Relaxed structures: Ni3Sn

In Ni3Sn, one Sn atom in 8 was replaced by Zr, Hf or Re. All runs used one cell of 32 atoms, in which the atoms and the lattice relaxed.

Zr substituting for Sn in Ni3Sn (Pm-3m), 1 in 8, relaxed in r2SCAN:
{"group": "Pm-3m", "cell": {"a": 7.382}, "sites": [["Ni", "12i", 0, 0.2506, 0.2506], ["Ni", "12j", 0.2506, 0.2506, 0.5], ["Sn", "1b", 0.5, 0.5, 0.5], ["Sn", "3c", 0, 0.5, 0.5], ["Sn", "3d", 0, 0, 0.5], ["Zr", "1a", 0, 0, 0]]}

Zr substituting for Sn in Ni3Sn (Pm-3m), 1 in 8, relaxed in PBEsol:
{"group": "Pm-3m", "cell": {"a": 7.359}, "sites": [["Ni", "12i", 0, 0.2503, 0.2503], ["Ni", "12j", 0.2505, 0.2505, 0.5], ["Sn", "1b", 0.5, 0.5, 0.5], ["Sn", "3c", 0, 0.5, 0.5], ["Sn", "3d", 0, 0, 0.5], ["Zr", "1a", 0, 0, 0]]}

Zr substituting for Sn in Ni3Sn (Pm-3m), 1 in 8, relaxed in r2SCAN+SOC:
{"group": "Pm-3m", "cell": {"a": 7.382}, "sites": [["Ni", "12i", 0, 0.2506, 0.2506], ["Ni", "12j", 0.2506, 0.2506, 0.5], ["Sn", "1b", 0.5, 0.5, 0.5], ["Sn", "3c", 0, 0.5, 0.5], ["Sn", "3d", 0, 0, 0.5], ["Zr", "1a", 0, 0, 0]]}

Hf substituting for Sn in Ni3Sn (Pm-3m), 1 in 8, relaxed in r2SCAN:
{"group": "Pm-3m", "cell": {"a": 7.377}, "sites": [["Hf", "1a", 0, 0, 0], ["Ni", "12i", 0, 0.2498, 0.2498], ["Ni", "12j", 0.2504, 0.2504, 0.5], ["Sn", "1b", 0.5, 0.5, 0.5], ["Sn", "3c", 0, 0.5, 0.5], ["Sn", "3d", 0, 0, 0.5]]}

Hf substituting for Sn in Ni3Sn (Pm-3m), 1 in 8, relaxed in PBEsol:
{"group": "Pm-3m", "cell": {"a": 7.355}, "sites": [["Hf", "1a", 0, 0, 0], ["Ni", "12i", 0, 0.2497, 0.2497], ["Ni", "12j", 0.2504, 0.2504, 0.5], ["Sn", "1b", 0.5, 0.5, 0.5], ["Sn", "3c", 0, 0.5, 0.5], ["Sn", "3d", 0, 0, 0.5]]}

Hf substituting for Sn in Ni3Sn (Pm-3m), 1 in 8, relaxed in r2SCAN+SOC:
{"group": "Pm-3m", "cell": {"a": 7.376}, "sites": [["Hf", "1a", 0, 0, 0], ["Ni", "12i", 0, 0.2497, 0.2497], ["Ni", "12j", 0.2504, 0.2504, 0.5], ["Sn", "1b", 0.5, 0.5, 0.5], ["Sn", "3c", 0, 0.5, 0.5], ["Sn", "3d", 0, 0, 0.5]]}

Re substituting for Sn in Ni3Sn (Pm-3m), 1 in 8, relaxed in r2SCAN:
{"group": "Pm-3m", "cell": {"a": 7.347}, "sites": [["Ni", "12i", 0, 0.2424, 0.2424], ["Ni", "12j", 0.2492, 0.2492, 0.5], ["Re", "1a", 0, 0, 0], ["Sn", "1b", 0.5, 0.5, 0.5], ["Sn", "3c", 0, 0.5, 0.5], ["Sn", "3d", 0, 0, 0.5]]}

Re substituting for Sn in Ni3Sn (Pm-3m), 1 in 8, relaxed in PBEsol:
{"group": "Pm-3m", "cell": {"a": 7.326}, "sites": [["Ni", "12i", 0, 0.2425, 0.2425], ["Ni", "12j", 0.2491, 0.2491, 0.5], ["Re", "1a", 0, 0, 0], ["Sn", "1b", 0.5, 0.5, 0.5], ["Sn", "3c", 0, 0.5, 0.5], ["Sn", "3d", 0, 0, 0.5]]}

Re substituting for Sn in Ni3Sn (Pm-3m), 1 in 8, relaxed in r2SCAN+SOC:
{"group": "Pm-3m", "cell": {"a": 7.347}, "sites": [["Ni", "12i", 0, 0.2424, 0.2424], ["Ni", "12j", 0.2492, 0.2492, 0.5], ["Re", "1a", 0, 0, 0], ["Sn", "1b", 0.5, 0.5, 0.5], ["Sn", "3c", 0, 0.5, 0.5], ["Sn", "3d", 0, 0, 0.5]]}
